Relaxed structures from a DFT study of Ga on B's site in BN (P63/mmc)

They can include metastable forms and reference structures, such as a clean host or a free molecule. Learned potentials proposed many of the starting structures, and made any amorphous part.

A periodic cell (B47GaN48, charge +2, net moment 2 μB), relaxed in HSE06:
96
Lattice="3.7508 -6.4965 6.5286 -7.5016 0 6.5286 -5.001 -8.662 0" pbc="T T T"
N -3.747 -3.59 1.515
B -2.494 -2.893 1.516
N -2.515 -1.457 1.509
B -3.722 -9.454 1.632
B -2.428 -7.207 1.643
N -2.498 -5.775 1.608
B -1.24 -5.052 1.574
B -3.729 -5.011 1.622
N -1.249 -3.612 1.552
B 0.003 -2.901 1.565
N 0.002 -1.45 1.587
B -1.273 -0.772 1.6
N -6.395 -8.021 1.863
N -3.601 -8.031 1.896
N -5.006 -5.614 1.874
Ga -5.01 -7.213 2.77
N -5.001 -7.217 4.772
B -3.748 -12.274 4.898
N -2.498 -11.551 4.903
N -5.001 -11.549 4.911
B -7.511 -10.111 4.929
B -5.001 -10.116 4.941
B -2.489 -10.115 4.917
N -8.752 -9.384 4.91
N -3.748 -9.387 4.943
N -1.247 -9.386 4.895
B -3.708 -7.965 4.945
B -8.766 -7.945 4.92
B -1.237 -7.946 4.903
N -7.507 -7.219 4.943
N -2.496 -7.218 4.93
N 0.002 -7.22 4.878
B -7.511 -5.769 4.93
B -2.492 -5.769 4.93
B 0.004 -5.776 4.885
B -5.003 -5.725 4.949
N -3.75 -5.05 4.942
N -1.25 -5.052 4.901
N 1.25 -5.052 4.884
N -6.254 -5.047 4.938
B -6.254 -3.594 4.907
B -3.752 -3.598 4.922
B -1.251 -3.609 4.91
N -5 -2.884 4.897
N -2.502 -2.886 4.914
B -5.006 -1.44 4.891
N -6.253 -9.385 4.952
B -6.294 -7.963 4.955
N -6.259 -12.268 8.127
B -7.507 -11.553 8.127
B -5.015 -11.541 8.128
N -9.983 -10.133 8.105
N -7.498 -10.109 8.121
N -5.008 -10.101 8.121
N -2.519 -10.074 8.077
B -8.731 -9.396 8.118
B -6.25 -9.379 8.122
B -3.772 -9.362 8.098
B -1.256 -9.369 8.063
N -8.72 -7.944 8.106
N -6.245 -7.937 8.111
N -3.759 -7.927 8.093
N -1.258 -7.934 8.066
B -7.477 -7.211 8.115
B -5.003 -7.21 8.124
B -2.512 -7.208 8.094
B -0.017 -7.219 8.063
N -7.5 -5.774 8.116
N -5.007 -5.772 8.117
N -2.515 -5.774 8.111
N -0.035 -5.772 8.081
B -6.251 -5.054 8.122
B -3.758 -5.054 8.127
B -1.281 -5.044 8.107
N -6.252 -3.614 8.116
N -3.751 -3.617 8.129
B -4.995 -2.915 8.117
B -3.819 -13.701 8.162
N -3.76 -12.264 8.153
B -2.535 -11.496 8.172
B -7.505 -14.437 11.408
N -8.752 -13.717 11.411
N -6.253 -13.714 11.429
B -8.749 -12.276 11.414
B -6.253 -12.27 11.417
N -7.501 -11.551 11.411
N -4.999 -11.549 11.423
B -7.496 -10.11 11.405
B -5.002 -10.103 11.404
N -6.25 -9.384 11.392
N -3.751 -9.383 11.406
B -6.246 -7.94 11.394
B -3.752 -7.939 11.397
N -4.999 -7.217 11.395
N -2.502 -7.217 11.407
B -5.001 -5.774 11.401

A periodic cell (B47GaN48, charge +1, net moment 1 μB), relaxed in HSE06:
96
Lattice="3.7508 -6.4965 6.5286 -7.5016 0 6.5286 -5.001 -8.662 0" pbc="T T T"
N -3.743 -3.591 1.521
B -2.489 -2.882 1.527
N -2.521 -1.459 1.518
N -2.49 -5.774 1.629
B -3.702 -5.008 1.616
B -1.237 -5.049 1.587
N -1.246 -3.607 1.572
B 0.006 -2.878 1.61
B -3.705 -9.415 1.703
B -2.433 -7.242 1.682
N 0.002 -1.437 1.693
B -1.285 -0.748 1.686
N -6.424 -8.018 1.907
N -3.579 -8.021 1.904
N -5.006 -5.584 1.87
Ga -4.995 -7.245 2.679
N -5.001 -7.218 4.742
B -3.75 -12.274 4.904
N -2.499 -11.551 4.913
N -5.002 -11.548 4.913
B -7.51 -10.108 4.919
B -5.001 -10.112 4.934
B -2.492 -10.113 4.919
N -8.753 -9.383 4.901
N -6.253 -9.385 4.943
N -3.748 -9.386 4.943
N -1.248 -9.385 4.899
B -6.287 -7.959 4.923
B -3.714 -7.96 4.919
B -8.763 -7.943 4.919
B -1.239 -7.944 4.903
N -7.505 -7.218 4.936
N -2.496 -7.218 4.928
N 0.002 -7.218 4.88
B -7.509 -5.771 4.919
B -2.493 -5.771 4.913
B 0.003 -5.775 4.887
B -5.002 -5.735 4.911
N -1.251 -5.052 4.894
N 1.25 -5.052 4.89
N -6.252 -5.049 4.911
N -3.75 -5.049 4.909
B -6.255 -3.597 4.899
B -3.751 -3.598 4.903
B -1.25 -3.609 4.903
N -5.001 -2.885 4.885
N -2.501 -2.886 4.902
B -5.006 -1.439 4.891
N -6.262 -12.273 8.116
B -7.505 -11.555 8.112
B -5.017 -11.55 8.129
N -9.974 -10.133 8.089
N -7.489 -10.114 8.107
N -5.009 -10.106 8.119
N -2.527 -10.075 8.088
B -8.731 -9.397 8.097
B -6.252 -9.382 8.111
B -3.779 -9.364 8.105
B -1.258 -9.373 8.067
N -8.703 -7.949 8.083
N -6.238 -7.938 8.097
N -3.762 -7.931 8.099
N -1.267 -7.945 8.064
B -7.477 -7.216 8.094
B -5.003 -7.208 8.115
B -2.515 -7.214 8.09
B -0.018 -7.226 8.059
N -7.494 -5.772 8.113
N -5.01 -5.77 8.103
N -2.52 -5.778 8.095
N -0.053 -5.783 8.069
B -3.761 -5.055 8.109
B -1.282 -5.052 8.087
B -6.254 -5.044 8.115
N -6.25 -3.605 8.118
N -3.749 -3.62 8.106
B -4.99 -2.901 8.1
B -3.822 -13.736 8.21
N -3.766 -12.272 8.171
B -2.561 -11.495 8.166
B -7.505 -14.437 11.423
N -8.752 -13.715 11.421
N -6.253 -13.714 11.432
B -8.75 -12.275 11.422
B -6.252 -12.272 11.425
N -7.501 -11.551 11.421
N -4.999 -11.55 11.424
B -7.497 -10.108 11.41
B -5.002 -10.104 11.409
N -6.25 -9.384 11.397
N -3.752 -9.382 11.411
B -6.248 -7.94 11.402
B -3.752 -7.937 11.409
N -5.001 -7.217 11.404
N -2.502 -7.217 11.412
B -5.001 -5.774 11.415

A periodic cell (B47GaN48, charge +1, net moment 1 μB), relaxed in DD-RSH-CAM:
96
Lattice="3.7508 -6.4965 6.5286 -7.5016 0 6.5286 -5.001 -8.662 0" pbc="T T T"
N -3.741 -3.587 1.536
B -2.487 -2.879 1.536
N -2.523 -1.46 1.528
N -2.49 -5.776 1.625
B -3.687 -4.997 1.618
B -1.235 -5.049 1.586
N -1.246 -3.608 1.577
B 0.005 -2.878 1.616
B -3.703 -9.418 1.705
B -2.431 -7.246 1.678
N 0.002 -1.439 1.698
B -1.288 -0.748 1.693
N -6.424 -8.019 1.904
N -3.58 -8.02 1.89
N -5.006 -5.578 1.878
Ga -4.997 -7.264 2.675
N -5.001 -7.218 4.737
B -3.75 -12.274 4.901
N -2.498 -11.551 4.91
N -5.002 -11.548 4.915
B -7.511 -10.108 4.925
B -5.001 -10.112 4.936
B -2.49 -10.113 4.918
N -8.754 -9.383 4.906
N -6.253 -9.384 4.947
N -3.747 -9.386 4.945
N -1.247 -9.385 4.901
B -6.289 -7.96 4.923
B -3.712 -7.962 4.919
B -8.764 -7.943 4.921
B -1.237 -7.944 4.906
N -7.505 -7.218 4.94
N -2.496 -7.218 4.932
N 0.002 -7.218 4.883
B -7.509 -5.771 4.924
B -2.493 -5.771 4.919
B 0.003 -5.775 4.889
B -5.002 -5.734 4.915
N -1.252 -5.052 4.896
N 1.25 -5.052 4.887
N -6.251 -5.048 4.913
N -3.751 -5.049 4.911
B -6.255 -3.595 4.904
B -3.752 -3.597 4.91
B -1.251 -3.608 4.906
N -5.002 -2.885 4.89
N -2.502 -2.885 4.906
B -5.006 -1.439 4.895
N -6.261 -12.274 8.107
B -7.505 -11.556 8.106
B -5.02 -11.55 8.122
N -9.972 -10.135 8.097
N -7.488 -10.115 8.103
N -5.007 -10.107 8.112
N -2.529 -10.073 8.096
B -8.73 -9.398 8.099
B -6.251 -9.384 8.105
B -3.781 -9.361 8.101
B -1.259 -9.37 8.074
N -8.699 -7.951 8.085
N -6.237 -7.941 8.091
N -3.761 -7.929 8.09
N -1.267 -7.944 8.064
B -7.475 -7.217 8.091
B -5.004 -7.209 8.107
B -2.513 -7.213 8.083
B -0.018 -7.224 8.062
N -7.495 -5.773 8.109
N -5.011 -5.771 8.097
N -2.524 -5.777 8.085
N -0.055 -5.782 8.066
B -3.763 -5.054 8.101
B -1.284 -5.055 8.081
B -6.255 -5.045 8.113
N -6.251 -3.607 8.121
N -3.749 -3.619 8.102
B -4.991 -2.902 8.103
B -3.82 -13.742 8.209
N -3.767 -12.272 8.168
B -2.575 -11.486 8.167
B -7.505 -14.436 11.417
N -8.752 -13.714 11.412
N -6.253 -13.714 11.429
B -8.749 -12.275 11.413
B -6.252 -12.273 11.422
N -7.5 -11.551 11.419
N -4.999 -11.55 11.426
B -7.497 -10.108 11.41
B -5.001 -10.103 11.412
N -6.249 -9.384 11.401
N -3.751 -9.381 11.413
B -6.248 -7.94 11.403
B -3.753 -7.936 11.409
N -5.001 -7.216 11.4
N -2.502 -7.217 11.411
B -5.001 -5.774 11.409

A periodic cell (B47GaN48), relaxed in DD-RSH-CAM:
96
Lattice="3.7508 -6.4965 6.5286 -7.5016 0 6.5286 -5.001 -8.662 0" pbc="T T T"
N -3.746 -3.574 1.512
B -2.504 -2.885 1.514
N -2.529 -1.466 1.512
B -1.254 -5.054 1.611
N -1.251 -3.61 1.577
B -0.001 -2.884 1.613
B -3.694 -9.434 1.713
B -2.429 -7.243 1.711
N -2.5 -5.775 1.69
B -3.745 -4.99 1.698
N 0.001 -1.445 1.693
B -1.302 -0.759 1.7
N -3.559 -8.051 1.903
N -6.449 -8.046 1.927
N -5.009 -5.552 1.924
Ga -4.999 -7.22 2.53
N -5.001 -7.218 4.725
B -3.748 -12.273 4.904
N -5.001 -11.55 4.911
N -2.498 -11.55 4.904
B -7.507 -10.107 4.914
B -5.001 -10.111 4.915
B -2.495 -10.11 4.91
N -8.753 -9.384 4.904
N -6.252 -9.384 4.923
N -3.75 -9.385 4.918
N -1.249 -9.384 4.892
B -6.278 -7.954 4.881
B -3.725 -7.955 4.877
B -8.759 -7.942 4.915
B -1.243 -7.943 4.897
N -7.504 -7.218 4.924
N -2.498 -7.218 4.91
N 0.002 -7.219 4.884
B -7.507 -5.771 4.915
B -2.496 -5.771 4.905
B 0.003 -5.776 4.891
B -5.002 -5.745 4.878
N -6.253 -5.051 4.92
N -3.75 -5.051 4.916
N -1.249 -5.052 4.9
N 1.251 -5.052 4.891
B -6.253 -3.602 4.907
B -3.752 -3.603 4.91
B -1.251 -3.609 4.905
N -5.001 -2.886 4.899
N -2.502 -2.886 4.908
B -5.004 -1.442 4.896
N -1.267 -7.931 8.041
N -6.256 -12.272 8.116
B -7.496 -11.555 8.107
B -5.002 -11.549 8.146
N -9.964 -10.152 8.101
N -7.487 -10.114 8.102
N -5.002 -10.102 8.109
N -2.529 -10.055 8.071
B -8.729 -9.398 8.103
B -6.244 -9.386 8.101
B -3.768 -9.357 8.077
B -1.26 -9.366 8.05
N -8.694 -7.951 8.099
N -6.234 -7.941 8.09
N -3.762 -7.921 8.068
B -7.472 -7.218 8.097
B -5.002 -7.208 8.096
B -2.51 -7.212 8.065
B -0.021 -7.219 8.052
N -7.499 -5.774 8.119
N -5.01 -5.77 8.099
N -2.522 -5.776 8.078
N -0.058 -5.777 8.075
B -3.76 -5.057 8.097
B -1.282 -5.052 8.084
B -6.258 -5.049 8.115
N -6.251 -3.612 8.122
N -3.741 -3.624 8.101
B -4.986 -2.914 8.102
B -3.825 -13.733 8.246
N -3.76 -12.266 8.234
B -2.522 -11.477 8.243
B -7.504 -14.437 11.426
N -8.752 -13.715 11.42
N -6.252 -13.716 11.434
B -8.75 -12.274 11.426
B -6.253 -12.272 11.43
N -7.501 -11.55 11.419
N -5.002 -11.549 11.434
B -7.499 -10.107 11.415
B -5.001 -10.104 11.42
N -6.25 -9.384 11.405
N -3.75 -9.382 11.421
B -6.248 -7.94 11.408
B -3.751 -7.938 11.416
N -5 -7.217 11.406
N -2.501 -7.218 11.417
B -5 -5.774 11.418

A periodic cell (B47GaN48, charge -1, net moment 1 μB), relaxed in DD-RSH-CAM:
96
Lattice="3.7508 -6.4965 6.5286 -7.5016 0 6.5286 -5.001 -8.662 0" pbc="T T T"
B -3.757 -5.007 1.388
N -2.504 -5.776 1.547
N -3.741 -3.574 1.469
B -1.258 -5.058 1.583
N -1.25 -3.61 1.6
B -2.5 -2.879 1.56
N -2.517 -1.456 1.607
B -2.449 -7.244 1.667
B -0.002 -2.88 1.67
B -3.711 -9.4 1.786
N 0.002 -1.444 1.778
B -1.284 -0.729 1.788
N -3.591 -8.012 1.93
N -6.413 -8.008 1.965
Ga -4.994 -6.975 2.49
B -5.001 -5.809 4.723
B -3.748 -12.27 4.905
N -5.001 -11.554 4.933
N -2.499 -11.549 4.885
B -2.5 -10.11 4.924
N -8.753 -9.384 4.923
N -1.251 -9.381 4.896
B -8.75 -7.939 4.932
B -1.253 -7.937 4.913
N -0.001 -7.216 4.89
B -7.499 -5.77 4.913
B -2.504 -5.771 4.916
B 0.002 -5.772 4.902
N -6.257 -5.054 4.862
N -3.746 -5.056 4.868
N -1.248 -5.053 4.912
N 1.252 -5.051 4.892
B -6.252 -3.618 4.866
B -3.752 -3.621 4.879
B -1.252 -3.61 4.918
N -5.001 -2.889 4.863
N -2.503 -2.891 4.916
B -5.002 -1.447 4.888
B -7.505 -10.112 4.951
B -5.002 -10.113 4.985
N -6.255 -9.397 5.021
N -3.749 -9.395 5.001
B -6.258 -7.957 5.048
B -3.748 -7.956 5.037
N -7.5 -7.218 4.974
N -2.503 -7.219 4.96
N -5.003 -7.255 5.077
N -1.257 -12.12 7.749
B -2.504 -11.501 7.933
N -2.521 -10.066 8.02
B -1.255 -9.371 8.032
N -6.253 -12.279 8.129
N -3.751 -12.273 8.096
B -7.497 -11.563 8.139
B -4.994 -11.559 8.117
N -7.491 -10.122 8.143
N -5.002 -10.11 8.123
B -8.736 -9.402 8.143
B -6.246 -9.395 8.138
B -3.761 -9.37 8.103
N -8.702 -7.957 8.106
N -6.239 -7.949 8.143
N -3.761 -7.934 8.14
N -1.266 -7.935 8.092
B -7.479 -7.226 8.12
B -5.003 -7.216 8.145
B -2.512 -7.218 8.119
B -0.015 -7.224 8.111
N -7.501 -5.78 8.138
N -2.521 -5.78 8.123
N -0.049 -5.784 8.095
B -3.763 -5.062 8.139
B -1.276 -5.06 8.105
N -3.747 -3.625 8.14
B -3.801 -13.738 8.213
N -9.978 -10.141 8.168
N -5.011 -5.777 8.157
B -6.258 -5.053 8.151
N -6.252 -3.613 8.171
B -4.992 -2.906 8.156
B -7.502 -14.432 11.415
N -8.75 -13.713 11.394
N -6.249 -13.713 11.423
B -8.749 -12.271 11.421
B -6.252 -12.268 11.414
N -7.499 -11.543 11.392
N -5.003 -11.545 11.42
B -7.501 -10.101 11.401
B -5 -10.102 11.403
N -6.25 -9.378 11.394
N -3.75 -9.381 11.403
B -6.25 -7.935 11.408
B -3.749 -7.938 11.409
N -4.999 -7.215 11.407
N -2.499 -7.215 11.411
B -4.997 -5.771 11.413

A periodic cell (B47GaN48, charge -2), relaxed in DD-RSH-CAM:
96
Lattice="3.7508 -6.4965 6.5286 -7.5016 0 6.5286 -5.001 -8.662 0" pbc="T T T"
B -3.756 -5.023 1.303
N -3.73 -3.585 1.447
N -2.496 -5.786 1.492
B -2.458 -7.255 1.637
B -1.253 -5.069 1.565
N -1.237 -3.619 1.595
B -2.488 -2.889 1.559
N -2.502 -1.462 1.615
B 0.01 -2.883 1.672
B -3.71 -9.384 1.78
N 0.012 -1.448 1.779
B -1.265 -0.716 1.781
N -6.368 -7.992 1.924
N -3.612 -7.995 1.896
Ga -4.984 -6.864 2.562
B -4.998 -5.881 4.499
N -6.261 -5.057 4.812
N -3.74 -5.058 4.827
B -6.25 -3.637 4.843
N -5.001 -2.89 4.837
B -3.748 -12.269 4.901
N -4.999 -11.552 4.943
N -2.502 -11.546 4.867
B -2.504 -10.106 4.929
N -8.752 -9.385 4.93
N -1.253 -9.378 4.894
B -8.742 -7.936 4.934
B -1.264 -7.932 4.917
N -0.003 -7.213 4.891
B -7.488 -5.765 4.902
B -2.515 -5.765 4.916
B 0 -5.768 4.908
N -1.246 -5.051 4.925
N 1.254 -5.05 4.888
B -3.753 -3.639 4.863
B -1.251 -3.61 4.929
N -2.501 -2.893 4.929
B -5 -1.453 4.881
B -7.504 -10.115 4.973
B -5.003 -10.111 5.021
N -3.748 -9.398 5.044
N -7.496 -7.22 4.986
N -2.509 -7.22 4.978
N -6.257 -9.402 5.073
B -6.24 -7.951 5.124
B -3.768 -7.95 5.112
N -5.004 -7.259 5.227
N -1.242 -12.14 7.592
B -2.475 -11.52 7.851
N -3.733 -12.285 8.04
N -2.503 -10.082 8.005
B -1.241 -9.382 8.025
N -6.238 -12.289 8.13
B -7.486 -11.575 8.148
B -4.973 -11.572 8.103
N -4.989 -10.122 8.131
B -3.743 -9.388 8.113
N -8.697 -7.966 8.107
N -1.252 -7.944 8.105
B -7.472 -7.236 8.129
B -2.5 -7.231 8.137
B 0.002 -7.232 8.118
N -7.492 -5.789 8.142
N -2.507 -5.791 8.138
N -0.032 -5.792 8.09
B -3.752 -5.071 8.149
B -1.26 -5.071 8.108
N -3.738 -3.632 8.15
B -3.768 -13.751 8.179
N -9.972 -10.141 8.174
N -7.479 -10.133 8.158
B -8.728 -9.409 8.151
B -6.234 -9.405 8.154
N -6.229 -7.961 8.17
N -3.747 -7.95 8.169
B -4.99 -7.228 8.154
N -4.998 -5.788 8.182
B -6.247 -5.065 8.156
N -6.242 -3.623 8.177
B -4.986 -2.909 8.164
B -7.5 -14.432 11.407
N -8.749 -13.712 11.376
N -6.248 -13.711 11.411
B -8.75 -12.269 11.422
B -6.25 -12.265 11.403
N -7.499 -11.541 11.369
N -5.005 -11.543 11.415
B -7.504 -10.099 11.39
B -5 -10.101 11.399
N -6.254 -9.375 11.387
N -3.752 -9.382 11.404
B -6.253 -7.932 11.406
B -3.748 -7.941 11.409
N -5 -7.214 11.407
N -2.499 -7.215 11.406
B -4.995 -5.769 11.407

A periodic cell (B47GaN48, charge +1, net moment 1 μB), relaxed in DD-RSH-CAM:
96
Lattice="3.7508 -6.4965 6.5286 -7.5016 0 6.5286 -5.001 -8.662 0" pbc="T T T"
N -3.748 -3.578 1.485
N -1.251 -3.61 1.542
B -2.506 -2.883 1.484
N -2.526 -1.461 1.487
B -3.729 -9.476 1.644
B -2.41 -7.19 1.642
N -2.496 -5.766 1.621
B -1.241 -5.045 1.575
B -0.002 -2.899 1.576
N -0.005 -1.452 1.624
B -3.754 -4.992 1.651
B -1.304 -0.751 1.655
N -6.408 -8.038 1.898
N -3.578 -8.039 1.88
N -4.995 -5.592 1.89
Ga -5.03 -7.199 2.673
N -5.003 -7.217 4.726
B -3.75 -12.274 4.901
N -2.5 -11.551 4.899
N -5.002 -11.547 4.911
B -7.511 -10.109 4.927
B -5.003 -10.113 4.927
B -2.491 -10.115 4.906
N -8.754 -9.383 4.916
N -6.254 -9.384 4.942
N -3.749 -9.384 4.913
N -1.25 -9.383 4.88
B -6.289 -7.96 4.917
B -3.718 -7.959 4.905
B -8.764 -7.943 4.922
B -1.238 -7.944 4.89
N -7.506 -7.218 4.942
N -2.499 -7.219 4.899
N 0.001 -7.217 4.872
B -7.51 -5.769 4.926
B -2.495 -5.769 4.913
B 0.002 -5.773 4.886
B -5.003 -5.731 4.913
N -1.253 -5.052 4.896
N 1.25 -5.052 4.885
N -6.254 -5.048 4.935
N -3.751 -5.05 4.931
B -6.255 -3.596 4.911
B -3.752 -3.599 4.92
B -1.251 -3.608 4.91
N -5.002 -2.884 4.905
N -2.502 -2.886 4.916
B -5.006 -1.441 4.897
B -1.262 -9.365 8.04
N -1.269 -7.931 8.039
B -0.023 -7.218 8.043
N -6.255 -12.271 8.137
B -7.497 -11.558 8.136
N -9.981 -10.138 8.122
N -7.495 -10.111 8.134
N -5.004 -10.104 8.129
N -2.524 -10.066 8.067
B -8.728 -9.398 8.129
B -6.243 -9.384 8.13
B -3.765 -9.363 8.089
N -8.714 -7.943 8.118
N -6.243 -7.939 8.119
N -3.762 -7.925 8.078
B -7.472 -7.212 8.123
B -5.001 -7.212 8.119
B -2.511 -7.211 8.074
N -7.497 -5.773 8.116
N -5.006 -5.773 8.117
N -2.519 -5.773 8.095
N -0.045 -5.776 8.073
B -6.249 -5.053 8.121
B -3.756 -5.056 8.121
B -1.276 -5.052 8.097
N -6.251 -3.614 8.119
N -3.748 -3.618 8.132
B -4.991 -2.918 8.127
B -3.808 -13.733 8.23
N -3.752 -12.271 8.237
B -4.999 -11.552 8.163
B -2.513 -11.491 8.225
B -7.507 -14.435 11.417
N -8.752 -13.714 11.417
N -6.254 -13.715 11.441
B -8.751 -12.273 11.422
B -6.255 -12.27 11.427
N -7.501 -11.549 11.414
N -5.002 -11.549 11.435
B -7.499 -10.107 11.407
B -5.003 -10.103 11.414
N -6.251 -9.384 11.397
N -3.752 -9.381 11.418
B -6.249 -7.94 11.399
B -3.754 -7.937 11.409
N -5.001 -7.217 11.399
N -2.502 -7.216 11.421
B -5.001 -5.774 11.411

A periodic cell (B47GaN48, charge +2, net moment 2 μB), relaxed in DD-RSH-CAM:
96
Lattice="3.7508 -6.4965 6.5286 -7.5016 0 6.5286 -5.001 -8.662 0" pbc="T T T"
N -3.747 -3.59 1.527
B -2.5 -2.899 1.526
B 0.003 -2.908 1.549
N -2.516 -1.458 1.528
B -3.719 -9.465 1.609
B -2.411 -7.197 1.638
N -2.495 -5.771 1.608
B -1.239 -5.051 1.575
B -3.744 -5.014 1.617
N -1.248 -3.611 1.551
N 0.001 -1.45 1.558
B -1.276 -0.791 1.583
N -5.01 -5.635 1.801
N -6.412 -8.026 1.866
N -3.592 -8.035 1.884
Ga -5.006 -7.174 2.761
N -5.001 -7.217 4.748
B -3.748 -12.273 4.9
N -2.498 -11.552 4.902
N -5.001 -11.548 4.907
B -7.513 -10.111 4.926
B -5 -10.115 4.936
B -2.488 -10.117 4.917
N -8.754 -9.383 4.908
N -6.254 -9.385 4.937
N -3.747 -9.386 4.931
N -1.247 -9.386 4.893
B -6.294 -7.964 4.939
B -3.708 -7.965 4.938
B -8.765 -7.944 4.919
B -1.235 -7.947 4.907
N -7.504 -7.219 4.935
N -2.496 -7.221 4.926
N 0.003 -7.219 4.885
B -7.511 -5.768 4.93
B -2.493 -5.77 4.934
B 0.002 -5.776 4.891
B -5.001 -5.724 4.944
N -1.252 -5.053 4.904
N 1.25 -5.053 4.892
N -6.252 -5.049 4.941
N -3.75 -5.049 4.946
B -6.256 -3.596 4.912
B -3.752 -3.597 4.925
B -1.251 -3.609 4.91
N -5.003 -2.886 4.903
N -2.502 -2.886 4.912
B -5.006 -1.443 4.894
N -6.261 -12.268 8.128
N -3.765 -12.26 8.142
B -7.504 -11.549 8.131
B -5.02 -11.536 8.123
N -9.981 -10.135 8.107
N -7.499 -10.105 8.127
N -5.005 -10.098 8.115
N -2.518 -10.071 8.077
B -8.731 -9.392 8.123
B -6.248 -9.381 8.124
B -3.765 -9.362 8.095
B -1.256 -9.371 8.073
N -8.713 -7.941 8.118
N -6.239 -7.939 8.113
N -3.758 -7.925 8.094
N -1.259 -7.932 8.085
B -7.468 -7.211 8.12
B -5 -7.208 8.125
B -2.51 -7.209 8.104
B -0.022 -7.22 8.083
N -7.498 -5.774 8.117
N -5.008 -5.77 8.12
N -2.518 -5.772 8.121
N -0.041 -5.771 8.101
B -6.252 -5.053 8.121
B -3.76 -5.054 8.13
B -1.287 -5.043 8.118
N -6.25 -3.612 8.109
N -3.746 -3.616 8.131
B -4.99 -2.917 8.116
B -3.843 -13.685 8.156
B -2.522 -11.497 8.158
B -7.506 -14.438 11.412
N -8.752 -13.716 11.417
N -6.254 -13.717 11.435
B -8.749 -12.275 11.419
B -6.253 -12.273 11.423
N -7.499 -11.552 11.419
N -5 -11.55 11.428
B -7.496 -10.11 11.411
B -5 -10.104 11.41
N -6.249 -9.386 11.402
N -3.75 -9.381 11.413
B -6.248 -7.943 11.402
B -3.752 -7.938 11.405
N -5.001 -7.218 11.408
N -2.501 -7.218 11.418
B -5 -5.775 11.405

A periodic cell (B47GaN48, charge -1, atomic moments summing to 0.6 μB), relaxed in r2SCAN+rVV10:
96
Lattice="3.7508 -6.4965 6.5286 -7.5016 0 6.5286 -5.001 -8.662 0" pbc="T T T"
B -1.281 -0.731 1.337
B -2.506 -2.893 1.544
N 0.001 -1.439 1.518
N -3.749 -3.594 1.616
N -1.252 -3.614 1.596
B -0.003 -2.879 1.571
B -3.709 -9.411 1.673
B -1.266 -5.06 1.696
B -2.478 -7.247 1.839
N -2.51 -5.78 1.841
B -3.77 -5.025 1.85
N -3.619 -8.052 2.018
N -5.035 -5.604 2.063
Ga -5.246 -7.367 2.541
N -8.75 -9.383 4.84
B -6.22 -7.922 4.75
N 1.248 -5.053 4.837
B -3.752 -12.273 4.875
N -5 -11.55 4.898
N -2.502 -11.55 4.881
B -7.493 -10.099 4.865
B -5.004 -10.105 4.927
B -2.504 -10.106 4.932
N -6.246 -9.388 4.868
N -1.252 -9.384 4.909
B -8.745 -7.935 4.86
B -1.247 -7.94 4.94
N -7.503 -7.212 4.872
N 0.001 -7.219 4.867
B -7.503 -5.779 4.942
B 0 -5.774 4.874
N -1.248 -5.051 4.925
B -6.251 -3.612 4.943
B -1.25 -3.607 4.906
N -5.001 -2.887 4.924
N -2.498 -2.884 4.908
B -4.999 -1.442 4.871
N -3.75 -9.382 4.996
B -2.495 -5.77 5.021
N -6.251 -5.053 5.022
B -3.747 -3.604 4.966
B -3.736 -7.937 5.091
N -4.975 -7.203 5.142
N -2.488 -7.215 5.054
B -4.991 -5.762 5.106
N -3.741 -5.042 5.074
N -2.597 -14.487 7.688
B -3.777 -13.732 7.886
N 1.231 -7.964 7.947
B -0.007 -7.218 7.998
N -0.035 -5.774 7.978
N -6.245 -12.269 8.112
N -3.744 -12.271 8.077
B -4.986 -11.551 8.105
B -7.49 -11.549 8.13
N -9.968 -10.137 8.075
N -7.485 -10.108 8.13
N -4.995 -10.101 8.134
N -2.514 -10.063 8.091
B -8.734 -9.389 8.126
B -6.24 -9.381 8.139
B -3.755 -9.361 8.113
B -1.25 -9.371 8.115
N -1.255 -7.93 8.094
B -2.501 -7.211 8.14
B -1.262 -5.051 8.094
N -6.25 -3.607 8.142
N -3.738 -3.616 8.143
B -4.987 -2.902 8.108
B -2.503 -11.499 8.235
N -8.721 -7.945 8.166
N -6.239 -7.938 8.157
N -3.754 -7.923 8.153
B -7.487 -7.219 8.163
B -5 -7.207 8.162
N -7.505 -5.774 8.19
N -5.007 -5.766 8.181
N -2.508 -5.771 8.162
B -3.753 -5.053 8.169
B -6.26 -5.046 8.174
N -5.001 -7.223 11.348
B -7.504 -14.436 11.384
N -8.752 -13.716 11.359
N -6.253 -13.716 11.402
B -8.755 -12.275 11.393
B -6.254 -12.274 11.413
N -7.505 -11.551 11.402
N -5.004 -11.55 11.438
B -7.505 -10.108 11.406
B -5.003 -10.108 11.411
N -6.254 -9.386 11.381
N -3.751 -9.387 11.409
B -6.251 -7.942 11.369
B -3.751 -7.942 11.378
N -2.501 -7.22 11.382
B -5.001 -5.776 11.381
